Crystal record: TaNbAl6 (Amm2)

This crystal was modelled from TaAl3 (I4/mmm) by making a 1 + 1 superlattice of Ta and Nb (001) planes, then rearranging the Nb and Ta atoms into a pattern of space group Amm2.

The geometry is from r2SCAN (our DFT code, 500 eV cutoff) under symmetry constraints. Values from PBEsol (our DFT code) and the machine-learned potential PET-OMAD-S follow a separate relaxation.

Computing times, on virtual CPUs of a shared AMD EPYC server
Method | k-points | One run
r2SCAN (our DFT code) | 6×4×6 | 3.9 min on 1 CPU
r2SCAN (VASP) | 6×4×6 | not given
PBEsol (our DFT code) | 6×4×6 | 2.1 min on 1 CPU
HSE06 (our DFT code) | 6×4×6 | 2.1 min on 8 CPUs
PET-OMAD-S | n/a | under 1 s on 1 CPU
One run is the wall time to compute the 24-atom cell from scratch, at fixed geometry with those k-points, plus any analysis of its bands, orbitals and charges, which differs between methods.

The density of states is a broadened average over interpolated bands, and can be 20% or more from the value at the Fermi level itself.

data_TaNbAl6
_symmetry_space_group_name_H-M 'Amm2'
_symmetry_Int_Tables_number 38
_cell_length_a 8.541
_cell_length_b 5.423
_cell_length_c 16.269
_cell_angle_alpha 90
_cell_angle_beta 90
_cell_angle_gamma 90
loop_
_atom_site_label
_atom_site_fract_x
_atom_site_fract_y
_atom_site_fract_z
Al1 0 0 0.4999
Al2 0 0 0.8335
Al3 0 0 0.1666
Al4 0.5 0 0
Al5 0.5 0 0.3335
Al6 0.5 0 0.6665
Al7 0.25 0.25 0.0835
Al8 0.2504 0.2502 0.4166
Al9 0.2504 0.2502 0.2499
Nb1 0 0 0.9999
Nb2 0 0 0.3334
Ta1 0 0 0.6667
Nb3 0.5 0 0.5
Ta2 0.5 0 0.8334
Ta3 0.5 0 0.1665

At 0 K, PET-OMAD-S finds no imaginary vibration in a supercell of 48 atoms.

Property | r2SCAN | PBEsol | PET-OMAD-S
Formation energy (eV/atom) | −0.430 | −0.378 | −0.366
Volume per atom (Å³) | 15.70 | 15.62 | 15.61
Bulk modulus (GPa) | n/a | n/a | 121
Density of states within 0.4 eV of E_F (states/eV per atom) | 0.15 | 0.17 | n/a

It has no band gap in r2SCAN, and the states at the Fermi level are mainly Nb d and Ta d. It has none in HSE06 either.